Relaxed structures: MoReSn2S8

In MoReSn2S8, one Sn atom in 4 (site 2 of 2) was replaced by Zr, Sb or Bi. All runs used one cell of 24 atoms, in which the atoms and the lattice relaxed.

MoReSn2S8 (Pmm2), relaxed in PBE+D3(BJ) (VASP):
{"group": "Pmm2", "cell": {"a": 3.297, "b": 11.788, "c": 6.217}, "sites": [["Mo", "1a", 0, 0, 0.6604], ["Re", "1b", 0, 0.5, 0.3441], ["S", "2g", 0, 0.1325, 0.3665], ["S", "2g", 0, 0.3668, 0.6322], ["S", "2h", 0.5, 0.1304, 0.8046], ["S", "2h", 0.5, 0.3737, 0.197], ["Sn", "1c", 0.5, 0, 0.159], ["Sn", "1d", 0.5, 0.5, 0.8361]]}

Zr substituting for Sn (site 2 of 2) in MoReSn2S8 (Pmm2), 1 in 4, relaxed in PBE+D3(BJ) (VASP):
{"group": "Amm2", "cell": {"a": 11.875, "b": 6.534, "c": 12.221}, "sites": [["Mo", "4d", 0, 0.25, 0.1676], ["Re", "4e", 0.5, 0.2484, 0.8295], ["S", "4c", 0.1306, 0, 0.0958], ["S", "4c", 0.1306, 0, 0.5955], ["S", "4c", 0.3728, 0, 0.4013], ["S", "4c", 0.3743, 0, 0.9098], ["S", "8f", 0.1324, 0.2499, 0.3169], ["S", "8f", 0.3666, 0.2493, 0.6814], ["Sn", "2a", 0, 0, 0.4198], ["Sn", "2a", 0, 0, 0.9203], ["Sn", "2b", 0.5, 0, 0.5779], ["Zr", "2b", 0.5, 0, 0.0899]]}

Sb substituting for Sn (site 2 of 2) in MoReSn2S8 (Pmm2), 1 in 4, relaxed in PBE+D3(BJ) (VASP):
{"group": "Amm2", "cell": {"a": 11.726, "b": 6.598, "c": 12.453}, "sites": [["Mo", "4d", 0, 0.2498, 0.1682], ["Re", "4e", 0.5, 0.2416, 0.3288], ["S", "4c", 0.1307, 0, 0.5962], ["S", "4c", 0.1307, 0, 0.0957], ["S", "4c", 0.3716, 0, 0.4074], ["S", "4c", 0.3751, 0, 0.8984], ["S", "8f", 0.133, 0.2499, 0.3153], ["S", "8f", 0.3648, 0.2489, 0.186], ["Sb", "2b", 0.5, 0, 0.0843], ["Sn", "2a", 0, 0, 0.4184], ["Sn", "2a", 0, 0, 0.9184], ["Sn", "2b", 0.5, 0, 0.5843]]}

Bi substituting for Sn (site 2 of 2) in MoReSn2S8 (Pmm2), 1 in 4, relaxed in PBE+D3(BJ) (VASP):
{"group": "Amm2", "cell": {"a": 11.74, "b": 6.641, "c": 12.547}, "sites": [["Bi", "2b", 0.5, 0, 0.0796], ["Mo", "4d", 0, 0.2497, 0.1689], ["Re", "4e", 0.5, 0.236, 0.3285], ["S", "4c", 0.1301, 0, 0.5972], ["S", "4c", 0.1302, 0, 0.0966], ["S", "4c", 0.3711, 0, 0.4085], ["S", "4c", 0.3745, 0, 0.8897], ["S", "8f", 0.1325, 0.2496, 0.3149], ["S", "8f", 0.3631, 0.2463, 0.6893], ["Sn", "2a", 0, 0, 0.4186], ["Sn", "2a", 0, 0, 0.9186], ["Sn", "2b", 0.5, 0, 0.5876]]}
